Relaxed structures: Mg4GaBi

Films of Mg4GaBi with (11-20) faces were cut to different thicknesses. Each has the bulk's composition, and bare surfaces. Indices refer to the conventional cell of the ordered crystal (R-3m). The in-plane lattice was held at the bulk's, and all atoms relaxed.

The (11-20) surface of Mg4GaBi (R-3m), 4.7 Å film, relaxed in PBEsol (VASP):
12
Lattice="8.3241 0.0004 0 -2.6158 7.6466 0 0 0 15.3331" pbc="T T F"
Bi 4.162 0 6.155
Mg 7.195 1.141 6.474
Mg -1.487 6.506 6.474
Ga -1.308 3.823 6.598
Mg 4.627 2.82 7.054
Mg 1.081 4.827 7.054
Mg 2.389 1.004 8.279
Mg 3.319 6.643 8.279
Ga 0 0 8.735
Mg -0.179 2.683 8.86
Mg 5.887 4.964 8.86
Bi 2.854 3.823 9.178

The (11-20) surface of Mg4GaBi (R-3m), 7.0 Å film, relaxed in PBEsol (VASP):
18
Lattice="8.3241 0.0004 0 -2.6158 7.6466 0 0 0 17.6663" pbc="T T F"
Bi 4.162 0 6.264
Mg 7.169 1.041 6.463
Ga -1.308 3.823 6.456
Mg -1.461 6.606 6.463
Mg 4.623 2.801 6.738
Mg 1.085 4.846 6.738
Ga 0 0 8.833
Mg 2.664 0.682 8.833
Mg -0.156 2.759 8.833
Bi 2.854 3.823 8.833
Mg 5.864 4.888 8.833
Mg 3.045 6.965 8.833
Mg 4.623 2.801 10.928
Mg 1.085 4.846 10.928
Mg 7.169 1.041 11.203
Ga -1.308 3.823 11.21
Mg -1.461 6.606 11.203
Bi 4.162 0 11.402

The (11-20) surface of Mg4GaBi (R-3m), 9.3 Å film, relaxed in PBEsol (VASP):
24
Lattice="8.3241 0.0004 0 -2.6158 7.6466 0 0 0 19.9994" pbc="T T F"
Bi 4.162 0 6.184
Mg 7.205 1.148 6.495
Ga -1.308 3.823 6.538
Mg -1.497 6.499 6.495
Mg 4.642 2.798 6.84
Mg 1.067 4.849 6.84
Mg 2.573 0.789 8.6
Mg 3.135 6.858 8.6
Ga 0 0 8.732
Mg -0.138 2.804 8.902
Bi 2.854 3.823 8.925
Mg 5.846 4.843 8.902
Bi 4.162 0 11.074
Mg 7.154 1.02 11.097
Mg -1.446 6.627 11.097
Ga -1.308 3.823 11.267
Mg 4.443 3.035 11.399
Mg 1.265 4.612 11.399
Mg 2.375 1.026 13.159
Mg 3.334 6.621 13.159
Ga 0 0 13.461
Mg -0.189 2.676 13.504
Mg 5.897 4.971 13.504
Bi 2.854 3.823 13.815
